Computed properties of YClBr2 (C2/m)

The starting structure is a calculated one from the Open Quantum Materials Database.

How was it computed?
We optimised the atoms and lattice with plane-wave r2SCAN+D3(BJ) in our DFT code, keeping the symmetry. We then ran the hybrid HSE06+D3(BJ) (our DFT code) on the result. For comparison we relaxed it with rVV10 (our DFT code) and the machine-learned potential PET-OMat-S+D3(BJ).

Computing times, on virtual CPUs of a shared Intel Xeon server
Method | k-points | One run
r2SCAN+D3(BJ) (our DFT code) | 5×5×4 | 93 s on 1 CPU
r2SCAN+D3(BJ) (VASP) | 5×5×4 | not given
rVV10 (our DFT code) | 5×5×4 | 56 s on 1 CPU
r2SCAN+D3(BJ)-ATM+SOC (our DFT code) | 5×5×4 | 73 s on 2 CPUs
HISS (our DFT code) | 3×3×2 | 67 s on 1 CPU
HSE06+D3(BJ) (our DFT code) | 3×3×2 | 53 s on 1 CPU
PET-OMat-S+D3(BJ) | n/a | under 1 s on 1 CPU
One run is the wall time to compute the 8-atom cell from scratch, at fixed geometry with those k-points, plus any analysis of its bands, orbitals and charges, which differs between methods.

The formation energy's elemental references include the Br2 molecule.

Where are the atoms?
Monoclinic, C2/m (No. 12), with a = 7.131 Å, b = 11.955 Å, c = 6.746 Å, β = 109.9°
Cl 4i (0.207, 0, 0.235)
Br 8j (0.256, 0.3274, 0.248)
Y 4g (0, 0.1651, 0)

Y has 4 Br at 2.80 and 2 Cl at 2.64 Å.

What does the calculation predict?
Property | r2SCAN+D3(BJ) | HSE06+D3(BJ) | rVV10 | PET-OMat-S+D3(BJ)
Band gap (eV) | 4.31 | 5.05 | 3.53 | n/a
Formation energy (eV/atom) | −2.470 | n/a | −2.291 | −2.329
Volume per atom (Å³) | 33.80 | n/a | 33.31 | 33.36
Bulk modulus (GPa) | n/a | n/a | 12 | 11
Harmonic-mean hole mass (m_e) | 1.49 | n/a | 1.36 | n/a
Shear modulus (GPa) | n/a | n/a | 6 | 5
Highest TO phonon at Γ (cm⁻¹) | n/a | n/a | 253 | 256

In r2SCAN+D3(BJ) the gap is nearly direct; the valence edge is mainly Br p; the conduction edge is mainly Y d.

What is known of its stability?
At 0 K, rVV10 finds no imaginary vibration at the zone centre.